Relaxed structures: TaP

Superlattices of TaP and TaAs were built with (001) interfaces. Each has n planes of P and then n of As, and n was varied. Each stands free: its atoms and lattice relaxed, so the two kinds of layer share one in-plane lattice. The two pure crystals are given unstrained, in the same structure.

Ta2AsP (Imm2), 1 + 1 superlattice, relaxed in r2SCAN (VASP):
{"group": "Imm2", "cell": {"a": 3.364, "b": 3.402, "c": 11.58}, "sites": [["As", "2a", 0, 0, 0.5834], ["P", "2b", 0, 0.5, 0.333], ["Ta", "2a", 0, 0, 0.9953], ["Ta", "2b", 0, 0.5, 0.7547]]}

Ta2AsP (Imm2), 1 + 1 superlattice, relaxed in PBEsol (VASP):
{"group": "Imm2", "cell": {"a": 3.35, "b": 3.391, "c": 11.453}, "sites": [["As", "2a", 0, 0, 0.5832], ["P", "2b", 0, 0.5, 0.3326], ["Ta", "2a", 0, 0, 0.9956], ["Ta", "2b", 0, 0.5, 0.755]]}

Ta2AsP (Pmm2), 2 + 2 superlattice, relaxed in PBEsol (VASP):
{"group": "Pmm2", "cell": {"a": 3.366, "b": 3.37, "c": 11.482}, "sites": [["As", "1b", 0, 0.5, 0.3369], ["As", "1d", 0.5, 0.5, 0.0792], ["P", "1a", 0, 0, 0.5868], ["P", "1c", 0.5, 0, 0.8292], ["Ta", "1a", 0, 0, 0.991], ["Ta", "1b", 0, 0.5, 0.7504], ["Ta", "1c", 0.5, 0, 0.2502], ["Ta", "1d", 0.5, 0.5, 0.5093]]}

Ta2AsP (Imm2), 3 + 3 superlattice, relaxed in r2SCAN (VASP):
{"group": "Imm2", "cell": {"a": 3.374, "b": 3.387, "c": 34.812}, "sites": [["As", "2a", 0, 0, 0.197], ["As", "2a", 0, 0, 0.5252], ["As", "2b", 0, 0.5, 0.111], ["P", "2a", 0, 0, 0.8612], ["P", "2b", 0, 0.5, 0.4419], ["P", "2b", 0, 0.5, 0.7803], ["Ta", "2a", 0, 0, 0.3347], ["Ta", "2a", 0, 0, 0.668], ["Ta", "2a", 0, 0, 0.9958], ["Ta", "2b", 0, 0.5, 0.2542], ["Ta", "2b", 0, 0.5, 0.582], ["Ta", "2b", 0, 0.5, 0.9154]]}

Ta2AsP (Imm2), 3 + 3 superlattice, relaxed in PBEsol (VASP):
{"group": "Imm2", "cell": {"a": 3.361, "b": 3.375, "c": 34.432}, "sites": [["As", "2a", 0, 0, 0.197], ["As", "2a", 0, 0, 0.525], ["As", "2b", 0, 0.5, 0.1109], ["P", "2a", 0, 0, 0.861], ["P", "2b", 0, 0.5, 0.4417], ["P", "2b", 0, 0.5, 0.7803], ["Ta", "2a", 0, 0, 0.3348], ["Ta", "2a", 0, 0, 0.6681], ["Ta", "2a", 0, 0, 0.9957], ["Ta", "2b", 0, 0.5, 0.2544], ["Ta", "2b", 0, 0.5, 0.582], ["Ta", "2b", 0, 0.5, 0.9154]]}

Ta2AsP (Pmm2), 4 + 4 superlattice, relaxed in r2SCAN (VASP):
{"group": "Pmm2", "cell": {"a": 3.379, "b": 3.379, "c": 23.232}, "sites": [["As", "1a", 0, 0, 0.2935], ["As", "1b", 0, 0.5, 0.1646], ["As", "1c", 0.5, 0, 0.4224], ["As", "1d", 0.5, 0.5, 0.0358], ["P", "1a", 0, 0, 0.7897], ["P", "1b", 0, 0.5, 0.6687], ["P", "1c", 0.5, 0, 0.9109], ["P", "1d", 0.5, 0.5, 0.5475], ["Ta", "1a", 0, 0, 0.5083], ["Ta", "1a", 0, 0, 0.9916], ["Ta", "1b", 0, 0.5, 0.3788], ["Ta", "1b", 0, 0.5, 0.8711], ["Ta", "1c", 0.5, 0, 0.121], ["Ta", "1c", 0.5, 0, 0.6289], ["Ta", "1d", 0.5, 0.5, 0.2499], ["Ta", "1d", 0.5, 0.5, 0.75]]}

Ta2AsP (Pmm2), 4 + 4 superlattice, relaxed in PBEsol (VASP):
{"group": "Pmm2", "cell": {"a": 3.365, "b": 3.366, "c": 23.005}, "sites": [["As", "1a", 0, 0, 0.2935], ["As", "1b", 0, 0.5, 0.1645], ["As", "1c", 0.5, 0, 0.4225], ["As", "1d", 0.5, 0.5, 0.0356], ["P", "1a", 0, 0, 0.7895], ["P", "1b", 0, 0.5, 0.6686], ["P", "1c", 0.5, 0, 0.9106], ["P", "1d", 0.5, 0.5, 0.5475], ["Ta", "1a", 0, 0, 0.5086], ["Ta", "1a", 0, 0, 0.9916], ["Ta", "1b", 0, 0.5, 0.379], ["Ta", "1b", 0, 0.5, 0.8711], ["Ta", "1c", 0.5, 0, 0.121], ["Ta", "1c", 0.5, 0, 0.6292], ["Ta", "1d", 0.5, 0.5, 0.25], ["Ta", "1d", 0.5, 0.5, 0.7502]]}

TaAs (I41md), relaxed in r2SCAN (VASP):
{"group": "I4_1md", "cell": {"a": 3.443, "c": 11.745}, "sites": [["As", "4a", 0, 0, 0.3329], ["Ta", "4a", 0, 0, 0.7503]]}
